Relaxed structures: Ga2Se2Te

In Ga2Se2Te, one Ga atom in 16 was replaced by Ti, Ni or Hg. All runs used one cell of 40 atoms, in which the atoms and the lattice relaxed.

Ti substituting for Ga in Ga2Se2Te (I41md), 1 in 16, spin-polarized, relaxed in r2SCAN:
40
Lattice="7.3522 -7.3744 -0.0296 7.3522 7.3744 0.0296 7.3522 0.044 10.8483" pbc="T T T"
Ga 7.352 -1.594 0.045
Ga 7.352 5.691 0.033
Te 11.025 -3.669 1.117
Te 11.032 3.705 1.146
Se 7.352 -5.424 2.363
Se 7.352 1.884 2.408
Se 7.352 5.521 2.445
Se 7.352 -1.816 2.459
Ga 5.69 -3.643 2.716
Ga 9.015 -3.643 2.716
Ga 5.697 3.699 2.724
Ga 9.007 3.699 2.724
Te 3.644 0.024 3.843
Te 11.061 0.024 3.843
Se 12.863 -3.689 5.11
Se 9.228 -3.649 5.136
Se 9.193 3.686 5.139
Se 12.828 3.726 5.165
Ga 11.028 -5.327 5.402
Ga 11.066 -2.013 5.414
Ga 11.028 2.047 5.431
Ga 10.99 5.361 5.444
Te 14.704 0.133 6.538
Te 7.352 -0.023 6.57
Se 11.053 -5.552 7.816
Se 11.089 -1.823 7.832
Se 11.003 1.823 7.846
Se 10.968 5.552 7.862
Ga 9.4 -0.041 8.129
Ga 12.697 0.037 8.134
Ga 16.712 0.037 8.134
Ga 20.009 -0.041 8.129
Te 14.704 3.752 9.248
Te 14.704 -3.541 9.295
Se 9.226 -0.052 10.556
Se 20.182 -0.052 10.556
Se 12.881 0.085 10.557
Se 16.527 0.085 10.557
Ti 14.704 -5.772 10.766
Ga 14.704 1.735 10.839

Ti substituting for Ga in Ga2Se2Te (I41md), 1 in 16, spin-polarized, relaxed in PBEsol:
40
Lattice="7.2746 -7.2726 -0.027 7.2746 7.2726 0.027 7.2746 0.0401 10.7296" pbc="T T T"
Ga 7.275 5.635 0.049
Ga 7.275 -1.572 0.053
Te 10.913 -3.623 1.056
Te 10.911 3.65 1.083
Se 7.275 -5.388 2.331
Se 7.275 1.827 2.393
Se 7.275 -1.764 2.462
Se 7.275 5.482 2.454
Ga 5.62 -3.595 2.683
Ga 8.929 -3.595 2.683
Ga 5.635 3.649 2.69
Ga 8.914 3.649 2.69
Te 3.592 0.014 3.751
Te 10.957 0.014 3.751
Se 9.101 -3.604 5.106
Se 12.76 -3.649 5.076
Se 9.064 3.624 5.103
Se 12.723 3.669 5.133
Ga 10.911 -5.264 5.339
Ga 10.954 -1.99 5.356
Ga 10.912 2.008 5.366
Ga 10.87 5.283 5.383
Te 14.549 0.173 6.42
Te 7.275 -0.074 6.461
Se 10.945 -5.451 7.752
Se 10.986 -1.841 7.774
Se 10.879 1.822 7.778
Se 10.838 5.431 7.801
Ga 9.299 -0.056 8.045
Ga 19.8 -0.056 8.045
Ga 12.567 0.036 8.038
Ga 16.531 0.036 8.038
Te 14.549 3.734 9.099
Te 14.549 -3.516 9.169
Se 9.162 -0.02 10.479
Se 19.936 -0.02 10.479
Se 12.718 0.09 10.459
Se 16.38 0.09 10.459
Ti 14.549 -5.709 10.656
Ga 14.549 1.729 10.706

Ni substituting for Ga in Ga2Se2Te (I41md), 1 in 16, spin-polarized, relaxed in r2SCAN:
40
Lattice="7.2997 -7.3649 0.0131 7.2997 7.3649 -0.0131 7.2997 -0.0192 10.7711" pbc="T T T"
Ga 7.3 -1.607 0.05
Ga 7.3 1.674 0.007
Ga 7.3 5.683 0.002
Te 10.964 -3.674 1.096
Te 10.935 3.691 1.083
Se 7.3 -5.513 2.269
Se 7.3 1.861 2.417
Se 7.3 5.51 2.419
Se 7.3 -1.859 2.453
Ga 5.681 -3.733 2.663
Ga 8.919 -3.733 2.663
Ga 5.657 3.689 2.697
Ga 8.942 3.689 2.697
Te 3.66 -0.028 3.814
Te 10.94 -0.028 3.814
Se 9.136 -3.722 5.093
Se 12.766 -3.695 5.123
Se 12.763 3.643 5.079
Se 9.133 3.67 5.11
Ga 10.957 -5.36 5.401
Ga 10.934 -2.055 5.399
Ga 10.942 2.004 5.388
Ga 10.965 5.31 5.386
Te 7.3 -0.065 6.474
Te 14.599 0.054 6.488
Se 10.972 -5.562 7.817
Se 10.958 -1.845 7.817
Se 10.927 1.803 7.804
Se 10.941 5.52 7.804
Ga 9.287 -0.029 8.102
Ga 12.59 -0.009 8.087
Ga 16.609 -0.009 8.087
Ga 19.912 -0.029 8.102
Te 14.599 -3.637 9.24
Te 14.599 3.651 9.173
Se 9.025 0.023 10.5
Se 12.77 0.007 10.505
Se 16.429 0.007 10.505
Se 20.174 0.023 10.5
Ni 14.599 -5.709 10.635

Ni substituting for Ga in Ga2Se2Te (I41md), 1 in 16, spin-polarized, relaxed in PBEsol:
40
Lattice="7.1797 -7.3361 0.0171 7.1797 7.3361 -0.0171 7.1797 -0.0252 10.6222" pbc="T T T"
Ga 7.18 1.664 0.008
Ga 7.18 -1.566 0.099
Te 10.785 -3.63 1.019
Te 10.754 3.706 1.002
Se 7.18 -5.475 2.204
Se 7.18 1.844 2.411
Se 7.18 5.519 2.394
Se 7.18 -1.788 2.501
Ga 5.587 -3.683 2.618
Ga 8.772 -3.683 2.618
Ga 5.555 3.687 2.657
Ga 8.804 3.687 2.657
Te 3.612 -0.047 3.739
Te 10.747 -0.047 3.739
Se 8.95 -3.73 5.047
Se 12.589 3.606 5.03
Se 12.586 -3.683 5.087
Se 8.953 3.654 5.07
Ga 10.781 -5.35 5.328
Ga 10.743 -2.062 5.34
Ga 10.758 1.986 5.311
Ga 10.796 5.274 5.322
Te 7.18 -0.098 6.254
Te 14.359 0.038 6.359
Se 10.801 -5.524 7.743
Se 10.738 1.812 7.726
Se 10.78 5.468 7.74
Se 10.759 -1.868 7.757
Ga 9.109 -0.028 7.939
Ga 19.61 -0.028 7.939
Ga 12.377 -0.019 7.985
Ga 16.341 -0.019 7.985
Te 14.359 3.577 8.964
Te 14.359 -3.651 9.211
Se 8.815 0.028 10.344
Se 19.904 0.028 10.344
Se 12.512 0.014 10.403
Se 16.206 0.014 10.403
Ni 14.359 -5.709 10.459
Ga 14.359 5.545 10.596

Hg substituting for Ga in Ga2Se2Te (I41md), 1 in 16, spin-polarized, relaxed in r2SCAN:
40
Lattice="7.3156 -7.3993 -0.0439 7.3156 7.3993 0.0439 7.3156 0.065 10.8797" pbc="T T T"
Ga 7.316 1.687 0.016
Te 10.95 -3.739 1.134
Te 10.997 3.661 1.178
Se 7.316 -1.894 2.374
Se 7.316 1.865 2.436
Se 7.316 5.512 2.416
Se 7.316 -5.546 2.544
Ga 5.676 3.699 2.732
Ga 8.955 3.699 2.732
Ga 5.694 -3.74 2.75
Ga 8.937 -3.74 2.75
Te 3.619 0.061 3.874
Te 11.012 0.061 3.874
Se 12.812 -3.683 5.105
Se 9.135 3.716 5.149
Se 9.191 -3.619 5.167
Se 12.755 3.781 5.211
Ga 10.978 -5.316 5.429
Ga 11.032 -1.989 5.432
Ga 10.969 2.083 5.473
Ga 10.915 5.41 5.476
Te 7.316 -0.063 6.576
Te 14.631 0.168 6.585
Se 11.042 -5.546 7.839
Se 11.061 -1.8 7.846
Se 10.905 1.853 7.883
Se 10.886 5.599 7.89
Ga 9.326 -0.046 8.187
Ga 19.937 -0.046 8.187
Ga 12.615 0.094 8.178
Ga 16.647 0.094 8.178
Te 14.631 -3.371 9.051
Te 14.631 3.73 9.282
Se 9.179 -0.089 10.567
Se 20.084 -0.089 10.567
Se 12.801 0.108 10.6
Se 16.461 0.108 10.6
Hg 14.631 -5.444 10.753
Ga 14.631 -1.537 10.847
Ga 14.631 5.765 10.868

Hg substituting for Ga in Ga2Se2Te (I41md), 1 in 16, spin-polarized, relaxed in PBEsol:
40
Lattice="7.2248 -7.3001 -0.05 7.2248 7.3001 0.05 7.2248 0.0738 10.7501" pbc="T T T"
Ga 7.225 1.673 0.016
Te 10.816 -3.701 1.072
Te 10.858 3.599 1.122
Se 7.225 -1.842 2.358
Se 7.225 1.805 2.434
Se 7.225 5.473 2.415
Se 7.225 -5.513 2.509
Ga 5.618 -3.695 2.711
Ga 8.832 -3.695 2.711
Ga 5.601 3.648 2.704
Ga 8.848 3.648 2.704
Te 3.565 0.071 3.783
Te 10.884 0.071 3.783
Se 9.04 -3.558 5.127
Se 12.687 -3.632 5.068
Se 8.988 3.668 5.118
Se 12.634 3.742 5.177
Ga 10.836 -5.239 5.36
Ga 10.899 -1.952 5.37
Ga 10.839 2.061 5.41
Ga 10.775 5.348 5.42
Te 7.225 -0.122 6.452
Te 14.45 0.193 6.469
Se 10.912 -5.431 7.766
Se 10.931 -1.808 7.785
Se 10.763 1.869 7.816
Se 10.743 5.492 7.835
Ga 9.208 -0.044 8.089
Ga 19.691 -0.044 8.089
Ga 12.461 0.102 8.09
Ga 16.438 0.102 8.09
Te 14.45 -3.307 8.87
Te 14.45 3.7 9.121
Se 9.093 -0.051 10.467
Se 19.807 -0.051 10.467
Se 12.607 0.117 10.505
Se 16.292 0.117 10.505
Hg 14.45 -5.338 10.608
Ga 14.45 -1.524 10.699
Ga 14.45 5.704 10.742
